Relaxed structures: Cd2OTe

One point defect at a time was put into Cd2OTe: O vacancy; Cd vacancy. The perfect cell has 32 atoms. Its lattice was held, and the atoms relaxed.

Cd2OTe (I-42d), relaxed in r2SCAN+D3(BJ):
{"group": "I-42d", "cell": {"a": 5.762, "c": 11.293}, "sites": [["Cd", "8d", 0.1555, 0.75, 0.125], ["O", "4a", 0, 0, 0], ["Te", "4b", 0, 0, 0.5]]}

A neutral O vacancy in Cd2OTe (I-42d), 32-atom cell, relaxed in r2SCAN:
{"group": "I-4", "cell": {"a": 8.198, "c": 22.653}, "sites": [["Cd", "8g", 0.0387, 0.8184, 0.4412], ["Cd", "8g", 0.0456, 0.2951, 0.6876], ["Cd", "8g", 0.0515, 0.7938, 0.9386], ["Cd", "8g", 0.0538, 0.3017, 0.1856], ["O", "2a", 0, 0, 0], ["O", "2c", 0, 0.5, 0.25], ["O", "2d", 0, 0.5, 0.75], ["O", "8g", 0.2422, 0.7567, 0.3775], ["Te", "4e", 0, 0, 0.2474], ["Te", "4f", 0, 0.5, 0.0035], ["Te", "8g", 0.248, 0.7515, 0.1249]]}

A neutral O vacancy in Cd2OTe (I-42d), 32-atom cell, relaxed in PBEsol:
{"group": "I-4", "cell": {"a": 8.153, "c": 22.385}, "sites": [["Cd", "8g", 0.0391, 0.8206, 0.4427], ["Cd", "8g", 0.044, 0.2929, 0.6878], ["Cd", "8g", 0.0488, 0.7919, 0.9386], ["Cd", "8g", 0.0542, 0.3023, 0.1849], ["O", "2a", 0, 0, 0], ["O", "2c", 0, 0.5, 0.25], ["O", "2d", 0, 0.5, 0.75], ["O", "8g", 0.2418, 0.2418, 0.6219], ["Te", "4e", 0, 0, 0.2458], ["Te", "4f", 0, 0.5, 0.0041], ["Te", "8g", 0.2481, 0.7488, 0.1246]]}

A neutral O vacancy in Cd2OTe (I-42d), 32-atom cell, relaxed in r2SCAN+D3(BJ):
{"group": "I-4", "cell": {"a": 8.149, "c": 22.586}, "sites": [["Cd", "8g", 0.0389, 0.8199, 0.4422], ["Cd", "8g", 0.0454, 0.2947, 0.6876], ["Cd", "8g", 0.0512, 0.7939, 0.9385], ["Cd", "8g", 0.0548, 0.3026, 0.1853], ["O", "2a", 0, 0, 0], ["O", "2c", 0, 0.5, 0.25], ["O", "2d", 0, 0.5, 0.75], ["O", "8g", 0.2412, 0.7577, 0.3779], ["Te", "4e", 0, 0, 0.2468], ["Te", "4f", 0, 0.5, 0.0035], ["Te", "8g", 0.2478, 0.7504, 0.1247]]}

A neutral Cd vacancy in Cd2OTe (I-42d), 32-atom cell, relaxed in r2SCAN:
{"group": "C2", "cell": {"a": 11.593, "b": 11.593, "c": 12.724, "beta": 117.1}, "sites": [["Cd", "2a", 0, 0.0804, 0], ["Cd", "2a", 0, 0.6145, 0], ["Cd", "2b", 0, 0.3521, 0.5], ["Cd", "4c", 0.149, 0.3155, 0.2336], ["Cd", "4c", 0.1592, 0.0547, 0.7437], ["Cd", "4c", 0.1767, 0.5722, 0.7424], ["Cd", "4c", 0.1993, 0.8181, 0.2458], ["Cd", "4c", 0.2312, 0.5202, 0.4827], ["Cd", "4c", 0.2463, 0.2568, 0.0016], ["O", "4c", 0.1726, 0.1825, 0.1179], ["O", "4c", 0.1837, 0.4377, 0.6183], ["O", "4c", 0.195, 0.6826, 0.1284], ["O", "4c", 0.2371, 0.9516, 0.6555], ["Te", "4c", 0.0316, 0.7097, 0.4072], ["Te", "4c", 0.0501, 0.9131, 0.8609], ["Te", "4c", 0.0701, 0.1833, 0.3776], ["Te", "4c", 0.0848, 0.4492, 0.8831]]}

A neutral Cd vacancy in Cd2OTe (I-42d), 32-atom cell, relaxed in PBEsol:
{"group": "C2", "cell": {"a": 11.53, "b": 11.53, "c": 12.59, "beta": 117.25}, "sites": [["Cd", "2a", 0, 0.0774, 0], ["Cd", "2a", 0, 0.6148, 0], ["Cd", "2b", 0, 0.3493, 0.5], ["Cd", "4c", 0.1466, 0.314, 0.2334], ["Cd", "4c", 0.1593, 0.0527, 0.7425], ["Cd", "4c", 0.1729, 0.5725, 0.7414], ["Cd", "4c", 0.1997, 0.8196, 0.2473], ["Cd", "4c", 0.2238, 0.5268, 0.4776], ["Cd", "4c", 0.246, 0.2554, 0.0009], ["O", "4c", 0.1723, 0.1811, 0.1177], ["O", "4c", 0.1819, 0.4399, 0.6163], ["O", "4c", 0.1955, 0.6821, 0.1304], ["O", "4c", 0.2356, 0.9484, 0.6529], ["Te", "4c", 0.0306, 0.7163, 0.4052], ["Te", "4c", 0.0512, 0.9112, 0.8605], ["Te", "4c", 0.0697, 0.1812, 0.3776], ["Te", "4c", 0.0856, 0.4487, 0.8846]]}

A neutral Cd vacancy in Cd2OTe (I-42d), 32-atom cell, relaxed in r2SCAN+D3(BJ):
{"group": "C2", "cell": {"a": 11.524, "b": 11.524, "c": 12.678, "beta": 117.03}, "sites": [["Cd", "2a", 0, 0.0783, 0], ["Cd", "2a", 0, 0.6161, 0], ["Cd", "2b", 0, 0.3515, 0.5], ["Cd", "4c", 0.1483, 0.3157, 0.2326], ["Cd", "4c", 0.158, 0.053, 0.7434], ["Cd", "4c", 0.1764, 0.5732, 0.7416], ["Cd", "4c", 0.2004, 0.8169, 0.2485], ["Cd", "4c", 0.229, 0.5224, 0.4808], ["Cd", "4c", 0.2444, 0.2558, 0.9996], ["O", "4c", 0.1716, 0.1821, 0.1172], ["O", "4c", 0.1832, 0.4388, 0.6174], ["O", "4c", 0.1959, 0.6817, 0.13], ["O", "4c", 0.2354, 0.9501, 0.6539], ["Te", "4c", 0.0309, 0.714, 0.4064], ["Te", "4c", 0.0502, 0.9108, 0.8612], ["Te", "4c", 0.0704, 0.183, 0.3773], ["Te", "4c", 0.085, 0.4504, 0.883]]}
